Relaxed structures: InGaAl2O6

Films of InGaAl2O6 were cut with (001) or (100) faces. Each has the bulk's composition, and bare surfaces. Indices refer to the conventional cell of the ordered crystal (C2/c). The in-plane lattice was held at the bulk's, and all atoms relaxed.

InGaAl2O6 (C2/c), relaxed in PBEsol:
{"group": "C2/c", "cell": {"a": 8.809, "b": 10.157, "c": 5.752, "beta": 115.28}, "sites": [["Al", "8f", 0.1326, 0.4232, 0.6802], ["Ga", "4e", 0, 0.1976, 0.25], ["In", "4e", 0, 0.1039, 0.75], ["O", "8f", 0.1103, 0.2511, 0.5848], ["O", "8f", 0.1158, 0.442, 0.9743], ["O", "8f", 0.1306, 0.0726, 0.1702]]}

InGaAl2O6 (C2/c), relaxed in r2SCAN:
{"group": "C2/c", "cell": {"a": 8.797, "b": 10.136, "c": 5.746, "beta": 115.25}, "sites": [["Al", "8f", 0.1332, 0.4234, 0.6808], ["Ga", "4e", 0, 0.1978, 0.25], ["In", "4e", 0, 0.1039, 0.75], ["O", "8f", 0.109, 0.2519, 0.5839], ["O", "8f", 0.1161, 0.4431, 0.9733], ["O", "8f", 0.1305, 0.073, 0.1706]]}

InGaAl2O6 (C2/c), relaxed in r2SCAN+D3(BJ)-ATM:
{"group": "C2/c", "cell": {"a": 8.773, "b": 10.107, "c": 5.734, "beta": 115.27}, "sites": [["Al", "8f", 0.1333, 0.4233, 0.681], ["Ga", "4e", 0, 0.1981, 0.25], ["In", "4e", 0, 0.104, 0.75], ["O", "8f", 0.1101, 0.2516, 0.5846], ["O", "8f", 0.1161, 0.4423, 0.9741], ["O", "8f", 0.1305, 0.0729, 0.1705]]}

The (001) surface of InGaAl2O6 (C2/c), 10.4 Å film, relaxed in HSE06:
40
Lattice="6.7188 0.0001 0 -0.9499 6.6513 0 0 0 23.1352" pbc="T T F"
O 5.013 0.796 6.868
O 1.119 2.187 6.907
O 3.594 4.618 7.286
O 1.088 5.109 7.286
Ga 2.735 6.324 7.367
Al 1.998 3.564 7.473
Al 6.418 1.506 7.702
In 5.649 4.901 7.898
O 5.962 2.948 8.72
O 0.142 0.143 8.807
O 3.328 0.194 9.14
O 2.319 3.163 9.19
Al 2.759 1.645 10.01
O 4.767 4.934 10.126
In 2.636 5.021 10.139
Ga 5.647 3.303 10.512
Al -0.67 6.279 10.546
O 0.47 4.845 10.844
O 1.441 1.023 11.012
O 4.09 2.283 10.974
O 6.221 0.065 12.123
O 2.623 5.456 12.161
O 6.242 2.894 12.291
Al 0.663 1.46 12.589
Ga 1.065 4.436 12.623
In 4.077 2.718 12.996
O 1.946 2.805 13.009
Al 3.954 6.094 13.126
O 4.393 4.576 13.945
O 4.335 0.894 13.995
O 0.801 0.945 14.328
O 0.75 4.791 14.415
In 1.063 2.838 15.237
Al 0.294 6.233 15.434
Al 4.714 4.175 15.662
Ga 3.978 1.415 15.768
O 5.624 2.63 15.849
O 3.118 3.121 15.849
O 5.593 5.553 16.229
O 2.65 0.292 16.267

The (001) surface of InGaAl2O6 (C2/c), 10.4 Å film, relaxed in PBEsol:
40
Lattice="6.7223 -0.0002 0 -0.9507 6.6547 0 0 0 23.1352" pbc="T T F"
O 5.034 0.762 6.841
O 1.122 2.176 6.868
O 3.584 4.603 7.262
O 1.083 5.116 7.274
Ga 2.733 6.32 7.356
Al 1.99 3.558 7.458
Al 6.427 1.505 7.683
In 5.637 4.919 7.883
O 5.961 2.951 8.7
O 0.169 0.16 8.803
O 3.345 0.192 9.136
O 2.306 3.149 9.182
Al 2.769 1.64 10.01
O 4.764 4.945 10.107
In 2.627 5.01 10.132
Ga 5.666 3.314 10.502
Al -0.671 6.288 10.539
O 0.46 4.831 10.828
O 1.454 1.014 11.022
O 4.109 2.286 10.975
O 6.212 0.074 12.113
O 2.607 5.457 12.16
O 6.255 2.911 12.307
Al 0.665 1.455 12.597
Ga 1.05 4.429 12.633
In 4.088 2.732 13.003
O 1.952 2.798 13.029
Al 3.947 6.103 13.125
O 4.321 0.896 14
O 4.41 4.593 13.953
O 0.774 0.929 14.332
O 0.755 4.792 14.435
In 1.078 2.823 15.253
Al 0.288 6.238 15.452
Al 4.726 4.185 15.677
Ga 3.983 1.423 15.779
O 5.632 2.627 15.861
O 3.131 3.14 15.873
O 2.632 0.326 16.294
O 5.594 5.566 16.267

The (001) surface of InGaAl2O6 (C2/c), 10.4 Å film, relaxed in r2SCAN:
40
Lattice="6.7105 0.0023 0 -0.9465 6.6434 0 0 0 23.1352" pbc="T T F"
O 5.02 0.765 6.861
O 1.12 2.17 6.888
O 3.58 4.597 7.276
O 1.082 5.097 7.285
Ga 2.723 6.309 7.36
Al 1.996 3.546 7.464
Al 6.414 1.5 7.697
In 5.634 4.904 7.888
O 5.95 2.938 8.712
O 0.158 0.153 8.812
O 3.33 0.193 9.133
O 2.306 3.142 9.182
Al 2.762 1.636 10.009
O 4.759 4.93 10.117
In 2.626 5.004 10.136
Ga 5.65 3.3 10.507
Al -0.67 6.274 10.544
O 0.466 4.83 10.833
O 1.45 1.015 11.021
O 4.094 2.278 10.972
O 6.203 0.074 12.115
O 2.613 5.454 12.163
O 6.24 2.902 12.302
Al 0.666 1.457 12.591
Ga 1.056 4.432 12.629
In 4.08 2.729 13
O 1.948 2.802 13.019
Al 3.945 6.097 13.126
O 4.323 0.896 14.002
O 4.401 4.591 13.953
O 0.785 0.934 14.323
O 0.756 4.795 14.423
In 1.073 2.828 15.247
Al 0.292 6.233 15.438
Al 4.711 4.186 15.671
Ga 3.984 1.423 15.775
O 5.625 2.636 15.85
O 3.127 3.135 15.859
O 5.587 5.562 16.247
O 2.633 0.324 16.274

The (001) surface of InGaAl2O6 (C2/c), 10.4 Å film, relaxed in r2SCAN+D3(BJ)-ATM:
40
Lattice="6.6917 0.0025 0 -0.9437 6.6248 0 0 0 23.1352" pbc="T T F"
O 5.004 0.767 6.859
O 1.126 2.156 6.888
O 3.573 4.582 7.273
O 1.078 5.082 7.282
Ga 2.71 6.293 7.358
Al 1.996 3.534 7.465
Al 6.398 1.495 7.697
In 5.619 4.891 7.887
O 5.938 2.93 8.713
O 0.157 0.153 8.814
O 3.321 0.191 9.131
O 2.3 3.133 9.183
Al 2.757 1.631 10.009
O 4.741 4.917 10.12
In 2.616 4.991 10.139
Ga 5.641 3.292 10.506
Al -0.671 6.257 10.544
O 0.463 4.813 10.83
O 1.447 1.012 11.02
O 4.091 2.264 10.971
O 6.185 0.074 12.115
O 2.597 5.447 12.165
O 6.225 2.898 12.306
Al 0.668 1.452 12.591
Ga 1.047 4.419 12.629
In 4.072 2.72 12.996
O 1.947 2.795 13.016
Al 3.931 6.08 13.126
O 4.311 0.895 14.004
O 4.388 4.578 13.952
O 0.783 0.931 14.321
O 0.75 4.781 14.422
In 1.069 2.82 15.248
Al 0.29 6.216 15.438
Al 4.692 4.177 15.671
Ga 3.978 1.418 15.777
O 5.61 2.629 15.853
O 3.115 3.129 15.863
O 5.562 5.555 16.247
O 2.627 0.319 16.276

The (100) surface of InGaAl2O6 (C2/c), 8.0 Å film, relaxed in HSE06:
40
Lattice="10.1512 0 0 0 5.7428 0 0 0 19.0953" pbc="T T F"
O 0.379 1.763 6.003
O 9.772 4.635 6.003
O 4.414 0.539 6.456
Al 9.482 0.504 6.465
O 7.744 0.98 6.538
Al 0.669 3.376 6.465
O 5.737 3.411 6.456
O 2.407 3.851 6.538
In 3.963 2.486 7.175
In 6.188 5.358 7.175
Ga 7.058 2.484 7.357
Ga 3.093 5.355 7.357
O 2.45 1.156 8.152
O 7.701 4.028 8.152
O 9.834 0.31 8.306
O 0.317 3.181 8.306
O 6.012 1.409 8.531
O 4.139 4.28 8.531
Al 0.848 1.554 8.803
Al 9.304 4.426 8.803
Al 5.923 1.427 10.293
Al 4.228 4.298 10.293
O 0.937 1.572 10.564
O 9.214 4.443 10.564
O 4.759 2.671 10.789
O 5.392 5.542 10.789
O 7.526 1.825 10.943
O 2.625 4.696 10.943
Ga 1.983 0.497 11.738
Ga 8.168 3.369 11.738
In 9.039 0.495 11.92
In 1.112 3.366 11.92
O 2.668 2.001 12.558
O 9.49 2.442 12.64
Al 4.407 2.477 12.63
O 7.483 4.873 12.558
O 0.662 5.313 12.64
Al 5.744 5.348 12.63
O 5.454 1.217 13.092
O 4.697 4.089 13.092

The (100) surface of InGaAl2O6 (C2/c), 8.0 Å film, relaxed in PBEsol:
40
Lattice="10.157 0 0 0 5.7522 0 0 0 19.0953" pbc="T T F"
O 0.403 1.711 6.026
O 9.754 4.587 6.026
O 4.396 0.533 6.404
O 5.761 3.409 6.404
Al 9.483 0.462 6.486
Al 0.674 3.338 6.486
O 7.74 0.952 6.551
O 2.417 3.828 6.551
In 4.006 2.471 7.205
In 6.151 5.347 7.205
Ga 7.071 2.483 7.338
Ga 3.086 5.36 7.338
O 2.472 1.138 8.195
O 7.685 4.014 8.195
O 9.833 0.276 8.325
O 0.324 3.152 8.325
O 5.952 1.445 8.502
O 4.205 4.321 8.502
Al 0.846 1.519 8.816
Al 9.311 4.395 8.816
Al 5.925 1.467 10.279
Al 4.232 4.343 10.279
O 0.873 1.541 10.593
O 9.284 4.417 10.593
O 4.754 2.71 10.77
O 5.403 5.586 10.77
O 7.55 1.848 10.9
O 2.607 4.724 10.9
Ga 1.993 0.502 11.758
Ga 8.164 3.378 11.758
In 9.084 0.514 11.89
In 1.073 3.391 11.89
O 2.662 2.034 12.544
O 7.495 4.91 12.544
Al 4.404 2.524 12.609
Al 5.753 5.4 12.609
O 9.474 2.453 12.691
O 0.683 5.329 12.691
O 5.482 1.275 13.07
O 4.675 4.151 13.07

The (100) surface of InGaAl2O6 (C2/c), 8.0 Å film, relaxed in r2SCAN:
40
Lattice="10.1357 0 0 0 5.7462 0 0 0 19.0953" pbc="T T F"
O 0.395 1.715 6.024
O 9.741 4.588 6.024
O 4.385 0.528 6.419
O 5.751 3.401 6.419
Al 9.467 0.463 6.483
Al 0.669 3.336 6.483
O 7.734 0.954 6.563
O 2.402 3.828 6.563
In 3.99 2.469 7.199
In 6.146 5.342 7.199
Ga 7.061 2.481 7.345
Ga 3.075 5.354 7.345
O 2.459 1.138 8.196
O 7.677 4.011 8.196
O 9.822 0.271 8.321
O 0.314 3.144 8.321
O 5.945 1.444 8.506
O 4.191 4.317 8.506
Al 0.841 1.519 8.823
Al 9.294 4.392 8.823
Al 5.909 1.463 10.273
Al 4.226 4.336 10.273
O 0.877 1.538 10.589
O 9.259 4.411 10.589
O 4.754 2.712 10.775
O 5.382 5.585 10.775
O 7.527 1.845 10.9
O 2.609 4.718 10.9
Ga 1.993 0.501 11.75
Ga 8.143 3.374 11.75
In 9.058 0.514 11.896
In 1.078 3.387 11.896
O 2.666 2.028 12.532
O 7.47 4.901 12.532
Al 4.399 2.52 12.613
Al 5.736 5.393 12.613
O 9.453 2.455 12.676
O 0.683 5.328 12.676
O 5.463 1.267 13.072
O 4.673 4.14 13.072

The (100) surface of InGaAl2O6 (C2/c), 8.0 Å film, relaxed in r2SCAN+D3(BJ)-ATM:
40
Lattice="10.1071 0 0 0 5.7344 0 0 0 19.0953" pbc="T T F"
O 0.409 1.694 6.032
O 9.698 4.561 6.032
O 4.367 0.528 6.412
O 5.741 3.395 6.412
Al 9.442 0.45 6.49
Al 0.665 3.317 6.49
O 7.714 0.95 6.57
O 2.393 3.818 6.57
In 3.984 2.464 7.203
In 6.123 5.331 7.203
Ga 7.045 2.479 7.346
Ga 3.062 5.347 7.346
O 2.46 1.136 8.213
O 7.647 4.003 8.213
O 9.797 0.261 8.325
O 0.31 3.128 8.325
O 5.917 1.448 8.5
O 4.19 4.315 8.5
Al 0.84 1.509 8.831
Al 9.267 4.376 8.831
Al 5.894 1.467 10.265
Al 4.213 4.335 10.265
O 0.863 1.529 10.596
O 9.244 4.396 10.596
O 4.744 2.716 10.77
O 5.363 5.583 10.77
O 7.514 1.841 10.882
O 2.594 4.708 10.882
Ga 1.992 0.497 11.75
Ga 8.116 3.364 11.75
In 9.038 0.513 11.892
In 1.069 3.38 11.892
O 2.661 2.026 12.525
O 7.446 4.893 12.525
Al 4.388 2.527 12.605
Al 5.719 5.394 12.605
O 9.42 2.448 12.684
O 0.687 5.316 12.684
O 5.462 1.283 13.063
O 4.645 4.15 13.063
